Relaxed structures: Sr3PtIn3Sn2

In Sr3PtIn3Sn2, a fraction x of the In atoms was replaced by Al. Every composition used one cell of 9 atoms with 3 of these sites, and the atoms and the lattice relaxed.

Sr3PtIn3Sn2 (P-62m), relaxed in PBEsol (Quantum ESPRESSO):
{"group": "P-62m", "cell": {"a": 7.714, "c": 4.652}, "sites": [["In", "3g", 0, 0.7697, 0.5], ["Pt", "1a", 0, 0, 0], ["Sn", "2d", "1/3", "2/3", 0.5], ["Sr", "3f", 0, 0.405, 0]]}

Sr3PtIn3Sn2 (P-62m), relaxed in r2SCAN-L (VASP):
{"group": "P-62m", "cell": {"a": 7.856, "c": 4.731}, "sites": [["In", "3g", 0, 0.7696, 0.5], ["Pt", "1a", 0, 0, 0], ["Sn", "2d", "1/3", "2/3", 0.5], ["Sr", "3f", 0, 0.4034, 0]]}

Sr3PtAlIn2Sn2 (Amm2), relaxed in PBEsol (Quantum ESPRESSO) (doubtful: the result may have an error that comes from the set-up or the analysis):
{"group": "Amm2", "cell": {"a": 4.619, "b": 13.359, "c": 7.541}, "sites": [["Al", "2b", 0.5, 0, 0.784], ["In", "4e", 0.5, 0.1159, 0.1113], ["Pt", "2a", 0, 0, 0.9764], ["Sn", "4e", 0.5, 0.1615, 0.5058], ["Sr", "2a", 0, 0, 0.4081], ["Sr", "4d", 0, 0.2047, 0.7987]]}

Sr3PtAlIn2Sn2 (Amm2), relaxed in r2SCAN-L (VASP) (doubtful: the result may have an error that comes from the set-up or the analysis):
{"group": "Amm2", "cell": {"a": 4.696, "b": 13.58, "c": 7.644}, "sites": [["Al", "2b", 0.5, 0, 0.7849], ["In", "4e", 0.5, 0.1155, 0.1111], ["Pt", "2a", 0, 0, 0.9746], ["Sn", "4e", 0.5, 0.1614, 0.5058], ["Sr", "2a", 0, 0, 0.4085], ["Sr", "4d", 0, 0.2039, 0.7991]]}

Sr3PtAl3Sn2 (P-62m), relaxed in PBEsol (Quantum ESPRESSO):
{"group": "P-62m", "cell": {"a": 7.465, "c": 4.556}, "sites": [["Al", "3g", 0, 0.7854, 0.5], ["Pt", "1a", 0, 0, 0], ["Sn", "2d", "1/3", "2/3", 0.5], ["Sr", "3f", 0, 0.4108, 0]]}

Sr3PtAl3Sn2 (P-62m), relaxed in r2SCAN-L (VASP):
{"group": "P-62m", "cell": {"a": 7.535, "c": 4.626}, "sites": [["Al", "3g", 0, 0.7876, 0.5], ["Pt", "1a", 0, 0, 0], ["Sn", "2d", "1/3", "2/3", 0.5], ["Sr", "3f", 0, 0.4101, 0]]}
